Relaxed structures: BaSn5

In BaSn5, a fraction x of the Sn atoms was replaced by Ga. Every composition used one cell of 6 atoms with 5 of these sites, and the atoms and the lattice relaxed.

BaGaSn4 (P3m1), relaxed in PBEsol (GPAW):
{"group": "P3m1", "cell": {"a": 5.214, "c": 7.083}, "sites": [["Ba", "1b", "1/3", "2/3", 0.5039], ["Ga", "1a", 0, 0, 0.8003], ["Sn", "1a", 0, 0, 0.199], ["Sn", "1b", "1/3", "2/3", 0.9946], ["Sn", "1c", "2/3", "1/3", 0.21], ["Sn", "1c", "2/3", "1/3", 0.7922]]}

BaGa3Sn2 (P-3m1), relaxed in PBEsol (GPAW):
{"group": "P-3m1", "cell": {"a": 4.925, "c": 7.102}, "sites": [["Ba", "1b", 0, 0, 0.5], ["Ga", "1a", 0, 0, 0], ["Ga", "2d", "1/3", "2/3", 0.1879], ["Sn", "2d", "1/3", "2/3", 0.7978]]}

BaGa4Sn (P3m1), relaxed in PBEsol (GPAW):
{"group": "P3m1", "cell": {"a": 4.756, "c": 7.193}, "sites": [["Ba", "1a", 0, 0, 0.4894], ["Ga", "1a", 0, 0, 0.012], ["Ga", "1b", "1/3", "2/3", 0.1902], ["Ga", "1c", "2/3", "1/3", 0.194], ["Ga", "1c", "2/3", "1/3", 0.8213], ["Sn", "1b", "1/3", "2/3", 0.7931]]}
